Relaxed structures: NbVC

Films of NbVC with (11-20) faces were cut to different thicknesses. Each has the bulk's composition, and bare surfaces. The in-plane lattice was held at the bulk's, and all atoms relaxed.

The (11-20) surface of NbVC (P3m1), 4.5 Å film, relaxed in PBEsol (VASP):
9
Lattice="4.7181 0 0 0 5.1941 0 0 0 16.0017" pbc="T T F"
Nb 3.552 0.97 6.543
C 0.062 2.598 6.535
V 1.154 4.193 6.804
C 4.704 0.072 8.001
V 1.181 1.703 8.001
Nb 3.452 3.479 8.001
V 1.154 4.193 9.197
Nb 3.552 0.97 9.458
C 0.062 2.598 9.467

The (11-20) surface of NbVC (P3m1), 6.0 Å film, relaxed in PBEsol (VASP):
12
Lattice="4.7181 0 0 0 5.1941 0 0 0 17.5025" pbc="T T F"
Nb 3.6 0.929 6.522
C 0.098 2.597 6.54
V 1.106 4.222 6.691
C 0.036 0.026 8.013
V 1.127 1.726 8.009
Nb 3.469 3.485 7.973
Nb 3.469 0.888 9.53
C 0.036 2.623 9.489
V 1.127 4.323 9.493
V 1.106 1.625 10.812
C 0.098 0 10.963
Nb 3.6 3.526 10.98

The (11-20) surface of NbVC (P3m1), 7.5 Å film, relaxed in PBEsol (VASP):
15
Lattice="4.7181 0 0 0 5.1941 0 0 0 19.0033" pbc="T T F"
Nb 3.62 0.92 6.518
C 0.103 2.599 6.567
V 1.112 4.246 6.689
C 0.047 0.019 8.003
V 1.158 1.717 8.002
Nb 3.444 3.485 7.958
Nb 3.502 0.87 9.502
C 0.04 2.608 9.502
V 1.08 4.313 9.502
C 0.047 0.019 11
V 1.158 1.717 11.001
Nb 3.444 3.485 11.045
V 1.112 4.246 12.314
C 0.103 2.599 12.437
Nb 3.62 0.92 12.486
